Relaxed structures: Ca2N2S

Hydrostatic pressure was applied to Ca2N2S. The atoms and the lattice relaxed at each pressure.

Ca2N2S (C2/c), relaxed in r2SCAN (VASP):
{"group": "C2/c", "cell": {"a": 13.736, "b": 3.925, "c": 6.746, "beta": 105.95}, "sites": [["Ca", "8f", 0.1259, 0.248, 0.156], ["N", "8f", 0.2236, 0.1624, 0.5418], ["S", "4e", 0, 0.2554, 0.75]]}

Ca2N2S (C2/c), relaxed in PBEsol (VASP):
{"group": "C2/c", "cell": {"a": 13.579, "b": 3.863, "c": 6.689, "beta": 105.66}, "sites": [["Ca", "8f", 0.1261, 0.2552, 0.1531], ["N", "8f", 0.2237, 0.1592, 0.5421], ["S", "4e", 0, 0.2484, 0.75]]}

Ca2N2S (C2/c), relaxed in LDA (SIESTA):
{"group": "C2/c", "cell": {"a": 13.335, "b": 3.787, "c": 6.623, "beta": 105.12}, "sites": [["Ca", "8f", 0.1279, 0.2768, 0.149], ["N", "8f", 0.2237, 0.1498, 0.5423], ["S", "4e", 0, 0.2313, 0.75]]}

Ca2N2S (C2/c), at 2 GPa, relaxed in r2SCAN (VASP):
{"group": "C2/c", "cell": {"a": 13.609, "b": 3.869, "c": 6.679, "beta": 105.6}, "sites": [["Ca", "8f", 0.1264, 0.2585, 0.1539], ["N", "8f", 0.2234, 0.1596, 0.5416], ["S", "4e", 0, 0.2473, 0.75]]}

Ca2N2S (C2/c), at 2 GPa, relaxed in PBEsol (VASP):
{"group": "C2/c", "cell": {"a": 13.432, "b": 3.809, "c": 6.627, "beta": 105.23}, "sites": [["Ca", "8f", 0.1267, 0.2676, 0.1504], ["N", "8f", 0.2237, 0.1543, 0.5414], ["S", "4e", 0, 0.2385, 0.75]]}

Ca2N2S (C2/c), at 2 GPa, relaxed in LDA (SIESTA):
{"group": "C2/c", "cell": {"a": 12.968, "b": 3.741, "c": 6.647, "beta": 103.98}, "sites": [["Ca", "8f", 0.1302, 0.3054, 0.6377], ["N", "8f", 0.227, 0.133, 0.0415], ["S", "4e", 0, 0.2082, 0.25]]}

Ca2N2S (C2/c), at 4 GPa, relaxed in r2SCAN (VASP):
{"group": "C2/c", "cell": {"a": 13.488, "b": 3.822, "c": 6.62, "beta": 105.25}, "sites": [["Ca", "8f", 0.1268, 0.2685, 0.1518], ["N", "8f", 0.2234, 0.1557, 0.541], ["S", "4e", 0, 0.2393, 0.75]]}

Ca2N2S (C2/c), at 4 GPa, relaxed in PBEsol (VASP):
{"group": "C2/c", "cell": {"a": 13.22, "b": 3.757, "c": 6.596, "beta": 104.54}, "sites": [["Ca", "8f", 0.128, 0.2857, 0.1448], ["N", "8f", 0.2247, 0.144, 0.5397], ["S", "4e", 0, 0.2237, 0.75]]}

Ca2N2S (C2/c), at 4 GPa, relaxed in LDA (SIESTA):
{"group": "C2/c", "cell": {"a": 12.891, "b": 3.707, "c": 6.589, "beta": 104.09}, "sites": [["Ca", "8f", 0.1303, 0.3098, 0.6379], ["N", "8f", 0.2266, 0.131, 0.0405], ["S", "4e", 0, 0.2035, 0.25]]}

Ca2N2S (C2/c), at 8 GPa, relaxed in r2SCAN (VASP):
{"group": "C2/c", "cell": {"a": 13.056, "b": 3.738, "c": 6.592, "beta": 103.98}, "sites": [["Ca", "8f", 0.1293, 0.3023, 0.6398], ["N", "8f", 0.2262, 0.1348, 0.0382], ["S", "4e", 0, 0.2112, 0.25]]}

Ca2N2S (C2/c), at 8 GPa, relaxed in PBEsol (VASP):
{"group": "C2/c", "cell": {"a": 12.894, "b": 3.689, "c": 6.546, "beta": 104.06}, "sites": [["Ca", "8f", 0.1296, 0.3081, 0.6383], ["N", "8f", 0.2264, 0.1315, 0.0379], ["S", "4e", 0, 0.2036, 0.25]]}

Ca2N2S (C2/c), at 8 GPa, relaxed in LDA (SIESTA):
{"group": "C2/c", "cell": {"a": 12.762, "b": 3.649, "c": 6.488, "beta": 104.36}, "sites": [["Ca", "8f", 0.1304, 0.3166, 0.6386], ["N", "8f", 0.2258, 0.1278, 0.0385], ["S", "4e", 0, 0.1958, 0.25]]}
